Computed properties of MgSnHg2S4 (I-42m)

This crystal was built from MgCdHg2S4 (I-42m) by replacing Cd by Sn.

How was it computed?
HSE06: hybrid DFT (our DFT code), gave the structure
r2SCAN: meta-GGA DFT (our DFT code), relaxed for itself
PET-OMAD-S: machine-learned potential, relaxed for itself

Computing times, on virtual CPUs of a shared AMD EPYC server
Method | k-points | One run
HSE06 (our DFT code) | 4×4×4 | 76 s on 2 CPUs
r2SCAN (our DFT code) | 6×6×6 | 62 s on 1 CPU
GLLB-SC (GPAW) | 6×6×6 | not given
TASK (VASP) | 6×6×6 | not given
HISS (our DFT code) | 3×3×3 | 78 s on 1 CPU
PET-OMAD-S | n/a | under 1 s on 1 CPU
One run is the wall time to compute the 8-atom cell from scratch, at fixed geometry with those k-points, plus any analysis of its bands, orbitals and charges, which differs between methods. Semilocal runs correct the energies, forces and stresses of HSE06 (our DFT code) and HISS (our DFT code) for a coarse k-mesh, and a single run's time leaves them out.

Spin-orbit coupling is left out of the properties listed below, though the crystal holds Hg. The formation energy's elemental references include the S8 molecule.

Where are the atoms?
The crystal is tetragonal (I-42m). Its primitive cell in POSCAR format:
MgSnHg2S4
1.0
-3.0363 3.0363 5.8229
3.0363 -3.0363 5.8229
3.0363 3.0363 -5.8229
Mg S Sn Hg
1 4 1 2
Direct
0 0 0
0.9015 0.3553 0
0.6447 0.6447 0.5461
0.3553 0.9015 0
0.0985 0.0985 0.4539
0.5 0.5 0
0.25 0.75 0.5
0.75 0.25 0.5

Mg has 4 S at 2.46 Å; Sn has 4 S at 2.78 Å; Hg has 4 S at 2.58 Å.

What is known of its stability?
At 0 K, HSE06 finds no imaginary vibration at the zone centre, though PBEsol in our DFT code finds it unstable against strain.

What does the calculation predict?
Band gap (eV): HSE06 gives 1.17, r2SCAN gives 0.68
Formation energy (eV/atom): HSE06 gives −0.514, r2SCAN gives −0.537, PET-OMAD-S gives −0.463
Volume per atom (Å³): HSE06 gives 26.84, r2SCAN gives 26.82, PET-OMAD-S gives 26.25
Harmonic-mean electron mass (m_e): r2SCAN gives 0.468
Harmonic-mean hole mass (m_e): r2SCAN gives 0.70
Highest TO phonon at Γ (cm⁻¹): HSE06 gives 320, r2SCAN gives 326, PET-OMAD-S gives 325

In HSE06 the gap is indirect.